Relaxed structures: MnNi6Sb

The amount of Mg in MnNi6Sb was varied, by putting it in place of one Mn atom in cells of 48 and 32 atoms. In each cell the atoms and the lattice relaxed.

MnNi6Sb (P-6m2), spin-polarized, not the ground state, relaxed in r2SCAN (doubtful):
{"group": "P-6m2", "cell": {"a": 5.155, "c": 4.16}, "sites": [["Mn", "1a", 0, 0, 0], ["Ni", "3j", 0.5073, 0.0146, 0], ["Ni", "3k", 0.3419, 0.1709, 0.5], ["Sb", "1d", "1/3", "2/3", 0.5]]}

Mg substituting for Mn in MnNi6Sb (P-6m2), 16.7% Mg, spin-polarized, not the ground state, relaxed in PBEsol:
{"group": "P-62m", "cell": {"a": 8.857, "c": 8.271}, "sites": [["Mg", "1a", 0, 0, 0], ["Mn", "1b", 0, 0, 0.5], ["Mn", "2c", "1/3", "2/3", 0], ["Mn", "2d", "1/3", "2/3", 0.5], ["Ni", "3f", 0, 0.5047, 0], ["Ni", "3g", 0, 0.5059, 0.5], ["Ni", "6i", 0, 0.8284, 0.2537], ["Ni", "6j", 0.1613, 0.8213, 0], ["Ni", "6k", 0.1606, 0.8261, 0.5], ["Ni", "12l", 0.1652, 0.665, 0.2508], ["Sb", "6i", 0, 0.3317, 0.249]]}

Mg substituting for Mn in MnNi6Sb (P-6m2), 16.7% Mg, spin-polarized, not the ground state, relaxed in r2SCAN (doubtful):
{"group": "P-62m", "cell": {"a": 8.937, "c": 8.326}, "sites": [["Mg", "1a", 0, 0, 0], ["Mn", "1b", 0, 0, 0.5], ["Mn", "2c", "1/3", "2/3", 0], ["Mn", "2d", "1/3", "2/3", 0.5], ["Ni", "3f", 0, 0.4944, 0], ["Ni", "3g", 0, 0.4937, 0.5], ["Ni", "6i", 0, 0.1734, 0.2525], ["Ni", "6j", 0.16, 0.3378, 0], ["Ni", "6k", 0.1599, 0.3344, 0.5], ["Ni", "12l", 0.1622, 0.4971, 0.2505], ["Sb", "6i", 0, 0.6683, 0.249]]}

Mg substituting for Mn in MnNi6Sb (P-6m2), 25% Mg, spin-polarized, not the ground state, relaxed in PBEsol:
{"group": "Fmm2", "cell": {"a": 8.277, "b": 10.237, "c": 17.732}, "sites": [["Mg", "4a", 0, 0, 0.4998], ["Mn", "4a", 0, 0, 0.9999], ["Mn", "8c", 0, 0.2499, 0.2502], ["Ni", "4a", 0, 0, 0.2524], ["Ni", "4a", 0, 0, 0.7537], ["Ni", "8b", 0.25, 0.25, 0.1667], ["Ni", "8c", 0, 0.1204, 0.8731], ["Ni", "8c", 0, 0.1213, 0.3706], ["Ni", "8c", 0, 0.1286, 0.1241], ["Ni", "8c", 0, 0.1339, 0.6252], ["Ni", "8c", 0, 0.2459, 0.0038], ["Ni", "8d", 0.2465, 0, 0.9143], ["Ni", "16e", 0.2468, 0.1276, 0.0429], ["Ni", "16e", 0.2497, 0.1242, 0.7916], ["Sb", "8b", 0.25, 0.25, 0.417], ["Sb", "8d", 0.2479, 0, 0.6664]]}
